Relaxed structures: CaCd2P2

In CaCd2P2, every Ca atom was replaced by Sr or Ba. Each began in the structure of CaCd2P2, and the atoms and the lattice relaxed within its symmetry.

SrCd2P2 (P-3m1), relaxed in PBEsol (VASP):
{"group": "P-3m1", "cell": {"a": 4.317, "c": 7.194}, "sites": [["Cd", "2d", "1/3", "2/3", 0.635], ["P", "2d", "1/3", "2/3", 0.2523], ["Sr", "1a", 0, 0, 0]]}

BaCd2P2 (P-3m1), relaxed in PBEsol (VASP):
{"group": "P-3m1", "cell": {"a": 4.375, "c": 7.47}, "sites": [["Ba", "1a", 0, 0, 0], ["Cd", "2d", "1/3", "2/3", 0.6311], ["P", "2d", "1/3", "2/3", 0.2645]]}

SrCd2P2 (P-3m1), held on the lattice of CaCd2P2, relaxed in PBEsol (VASP):
{"group": "P-3m1", "cell": {"a": 4.254, "c": 6.934}, "sites": [["Cd", "2d", "1/3", "2/3", 0.6368], ["P", "2d", "1/3", "2/3", 0.2475], ["Sr", "1a", 0, 0, 0]]}
